Relaxed structures: Mg5Ag6Al

In Mg5Ag6Al, one Mg atom in 10 (site 3 of 3) was replaced by Mn, Ga or Sn. All runs used one cell of 24 atoms, in which the atoms and the lattice relaxed.

Mn substituting for Mg (site 3 of 3) in Mg5Ag6Al (C2/m), 1 in 10, spin-polarized, relaxed in r2SCAN:
24
Lattice="4.6416 6.5304 0 -4.6285 6.5212 0 -2.3142 3.2606 6.9523" pbc="T T T"
Al 0.003 3.263 0.01
Ag 2.318 4.818 0.025
Mg 0.018 6.534 0.002
Mg 4.631 6.522 0.002
Ag 2.33 8.238 0.025
Ag 0.031 4.869 2.249
Ag -4.653 8.178 2.249
Ag 0.034 8.196 2.244
Ag -0.014 11.382 2.244
Mg -2.311 6.524 2.306
Mn 2.324 6.528 2.309
Mg -2.311 3.268 2.389
Mg -2.311 9.779 2.389
Mg 0.018 6.536 4.558
Mg -4.625 9.784 4.645
Mg 0.01 9.789 4.648
Mg 0.002 13.041 4.558
Ag -2.306 4.946 4.715
Ag -2.316 8.101 4.715
Ag 2.331 8.108 4.677
Ag -2.312 11.47 4.677
Ag -4.623 8.065 6.948
Ag -4.628 11.503 6.948
Al -2.304 13.049 6.943

Mn substituting for Mg (site 3 of 3) in Mg5Ag6Al (C2/m), 1 in 10, spin-polarized, relaxed in PBEsol:
24
Lattice="4.6068 6.4832 0 -4.5974 6.4766 0 -2.2987 3.2383 6.8999" pbc="T T T"
Al 0.002 3.24 0.022
Ag 2.297 4.788 0.046
Ag 2.315 8.175 0.046
Ag 0.052 4.851 2.233
Ag -4.645 8.106 2.233
Ag 0.054 8.134 2.222
Ag -0.04 11.306 2.222
Mg -2.296 6.478 2.286
Mn 2.306 6.482 2.291
Mg -2.293 3.261 2.377
Mg -2.3 9.696 2.377
Mg 0.021 6.5 4.519
Mg -0.007 12.94 4.519
Ag 2.319 8.043 4.618
Mg -4.595 9.717 4.609
Mg 0.007 9.72 4.618
Ag -2.304 11.397 4.618
Ag -2.286 4.921 4.69
Ag -2.307 8.036 4.69
Ag -4.589 8.007 6.892
Mg -2.277 9.734 6.898
Mg 2.291 9.706 6.898
Ag -4.601 11.426 6.892
Al -2.292 12.958 6.882

Ga substituting for Mg (site 3 of 3) in Mg5Ag6Al (C2/m), 1 in 10, relaxed in r2SCAN:
24
Lattice="4.6163 6.6641 0 -4.5631 6.6268 0 -2.2816 3.3134 6.8707" pbc="T T T"
Al 0.013 3.323 0.03
Ag 2.309 4.904 0.034
Ag 2.334 8.406 0.034
Ag 0.067 4.975 2.238
Ag -4.603 8.298 2.238
Ag 0.087 8.332 2.233
Ag -0.007 11.604 2.233
Mg -2.268 6.636 2.272
Ga 2.321 6.655 2.257
Mg -2.278 3.381 2.353
Mg -2.259 9.892 2.353
Mg 0.029 6.659 4.534
Mg 0.051 13.278 4.534
Ag 2.327 8.256 4.586
Mg -4.55 9.95 4.591
Mg 0.04 9.968 4.6
Ag -2.248 11.681 4.586
Ag -2.265 5.042 4.662
Ag -2.271 8.231 4.662
Ag -4.553 8.207 6.86
Mg -2.251 9.98 6.853
Mg 2.331 9.956 6.853
Ag -4.546 11.692 6.86
Al -2.242 13.282 6.864

Ga substituting for Mg (site 3 of 3) in Mg5Ag6Al (C2/m), 1 in 10, relaxed in PBEsol:
24
Lattice="4.5865 6.6375 0 -4.5335 6.6003 0 -2.2667 3.3002 6.8241" pbc="T T T"
Al 0.013 3.309 0.037
Ag 2.293 4.876 0.04
Ag 2.32 8.38 0.04
Ag 0.073 4.956 2.221
Ga 2.306 6.628 2.235
Ag -4.58 8.263 2.221
Ag 0.093 8.303 2.212
Ag -0.014 11.553 2.212
Mg -2.262 3.374 2.349
Mg -2.253 6.61 2.251
Mg -2.245 9.845 2.349
Mg 0.029 6.636 4.494
Mg 0.051 13.221 4.494
Ag -2.248 5.03 4.638
Ag -2.259 8.189 4.638
Ag 2.314 8.216 4.551
Mg -4.52 9.91 4.562
Mg 0.04 9.928 4.575
Ag -2.235 11.641 4.551
Ag -4.524 8.165 6.811
Mg -2.237 9.942 6.804
Mg 2.316 9.915 6.804
Ag -4.517 11.654 6.811
Al -2.227 13.229 6.814

Sn substituting for Mg (site 3 of 3) in Mg5Ag6Al (C2/m), 1 in 10, relaxed in r2SCAN:
24
Lattice="4.627 6.7598 0 -4.5957 6.7379 0 -2.2978 3.3689 6.8811" pbc="T T T"
Ag -2.304 4.937 0.007
Mg 0.002 6.726 0.017
Mg -4.582 6.76 0.017
Ag -2.276 8.55 0.007
Al 0.023 10.123 0.019
Ag -0.062 4.937 2.225
Ag -4.518 8.549 2.225
Ag -0.048 8.529 2.243
Ag 0.095 11.718 2.243
Mg -2.29 6.743 2.262
Sn 2.321 6.754 2.252
Mg -2.282 10.146 2.372
Mg 2.329 10.1 2.372
Mg 0.002 6.714 4.491
Mg -4.582 6.772 4.491
Ag -2.312 5.095 4.634
Ag -2.268 8.392 4.634
Mg -4.588 10.112 4.638
Mg 0.023 10.123 4.624
Ag 2.309 8.417 4.724
Ag -2.262 11.829 4.724
Al -2.29 6.743 6.847
Ag 0.019 8.267 6.811
Ag 0.028 11.979 6.811

Sn substituting for Mg (site 3 of 3) in Mg5Ag6Al (C2/m), 1 in 10, relaxed in PBEsol:
24
Lattice="4.5951 6.7361 0 -4.5648 6.7149 0 -2.2824 3.3574 6.8291" pbc="T T T"
Ag -2.289 4.907 0.008
Mg -4.548 6.736 0.016
Mg -0.001 6.704 0.016
Ag -2.26 8.534 0.008
Al 0.023 10.088 0.02
Ag -0.058 4.916 2.203
Mg -2.275 6.72 2.237
Sn 2.305 6.731 2.228
Ag -4.492 8.524 2.203
Ag -0.045 8.502 2.225
Ag 0.09 11.675 2.225
Mg -2.266 10.113 2.366
Mg 2.311 10.063 2.366
Mg 0.002 6.69 4.447
Mg -4.551 6.751 4.447
Ag -2.297 5.084 4.601
Ag -2.252 8.356 4.601
Mg -4.557 10.078 4.608
Mg 0.023 10.088 4.597
Ag 2.291 8.377 4.688
Ag -2.246 11.799 4.688
Al -2.275 6.72 6.795
Ag 0.018 8.234 6.764
Ag 0.028 11.942 6.764
